Relaxed structures: InGa3N4

Shear strain was applied to InGa3N4 between [0001] and [1-100]. The strain is the decrease of the right angle between them, in hundredths of a radian. Indices refer to the conventional cell of the ordered crystal (R3m). Only the atoms relaxed in the strained cells.

InGa3N4 (R3m), +1.5% shear strain between [0001] and [1-100], relaxed in r2SCAN (VASP):
{"group": "Cm", "cell": {"a": 5.663, "b": 3.269, "c": 10.897, "beta": 99.11}, "sites": [["Ga", "2a", 0.0007, 0, 0.0009], ["Ga", "2a", 0.245, 0.5, 0.2402], ["Ga", "2a", 0.2558, 0, 0.7614], ["In", "2a", 0.4973, 0, 0.5013], ["N", "2a", 0.0599, 0, 0.1818], ["N", "2a", 0.0707, 0.5, 0.7032], ["N", "2a", 0.3051, 0.5, 0.4187], ["N", "2a", 0.3155, 0, 0.9424]]}

InGa3N4 (R3m), +1.5% shear strain between [0001] and [1-100], relaxed in PBEsol (VASP):
{"group": "Cm", "cell": {"a": 5.648, "b": 3.261, "c": 10.872, "beta": 99.11}, "sites": [["Ga", "2a", 0.0004, 0, 0.0008], ["Ga", "2a", 0.2455, 0.5, 0.2402], ["Ga", "2a", 0.2552, 0, 0.7612], ["In", "2a", 0.4978, 0, 0.5016], ["N", "2a", 0.0604, 0, 0.1818], ["N", "2a", 0.0703, 0.5, 0.7033], ["N", "2a", 0.3054, 0.5, 0.4187], ["N", "2a", 0.3152, 0, 0.9424]]}

InGa3N4 (R3m), +3% shear strain between [0001] and [1-100], relaxed in r2SCAN (VASP):
{"group": "Cm", "cell": {"a": 5.663, "b": 3.269, "c": 10.87, "beta": 98.28}, "sites": [["Ga", "2a", 0.0008, 0, 0.0009], ["Ga", "2a", 0.2437, 0.5, 0.2402], ["Ga", "2a", 0.2573, 0, 0.7614], ["In", "2a", 0.4945, 0, 0.5013], ["N", "2a", 0.0596, 0, 0.1818], ["N", "2a", 0.0733, 0.5, 0.7031], ["N", "2a", 0.3042, 0.5, 0.4188], ["N", "2a", 0.3165, 0, 0.9424]]}

InGa3N4 (R3m), +3% shear strain between [0001] and [1-100], relaxed in PBEsol (VASP):
{"group": "Cm", "cell": {"a": 5.649, "b": 3.261, "c": 10.845, "beta": 98.28}, "sites": [["Ga", "2a", 0.0005, 0, 0.0008], ["Ga", "2a", 0.2441, 0.5, 0.2402], ["Ga", "2a", 0.2567, 0, 0.7612], ["In", "2a", 0.4949, 0, 0.5016], ["N", "2a", 0.06, 0, 0.1818], ["N", "2a", 0.0729, 0.5, 0.7032], ["N", "2a", 0.3045, 0.5, 0.4187], ["N", "2a", 0.3163, 0, 0.9423]]}

InGa3N4 (R3m), +4.5% shear strain between [0001] and [1-100], relaxed in r2SCAN (VASP):
{"group": "Cm", "cell": {"a": 5.664, "b": 3.269, "c": 10.843, "beta": 97.44}, "sites": [["Ga", "2a", 0.0007, 0, 0.0009], ["Ga", "2a", 0.2426, 0.5, 0.2403], ["Ga", "2a", 0.2586, 0, 0.7614], ["In", "2a", 0.4919, 0, 0.5014], ["N", "2a", 0.0595, 0, 0.1818], ["N", "2a", 0.0758, 0.5, 0.703], ["N", "2a", 0.3034, 0.5, 0.4188], ["N", "2a", 0.3175, 0, 0.9424]]}

InGa3N4 (R3m), +4.5% shear strain between [0001] and [1-100], relaxed in PBEsol (VASP):
{"group": "Cm", "cell": {"a": 5.65, "b": 3.261, "c": 10.818, "beta": 97.44}, "sites": [["Ga", "2a", 0.0006, 0, 0.0008], ["Ga", "2a", 0.2429, 0.5, 0.2403], ["Ga", "2a", 0.258, 0, 0.7612], ["In", "2a", 0.4923, 0, 0.5017], ["N", "2a", 0.0598, 0, 0.1818], ["N", "2a", 0.0753, 0.5, 0.7031], ["N", "2a", 0.3038, 0.5, 0.4187], ["N", "2a", 0.3174, 0, 0.9423]]}
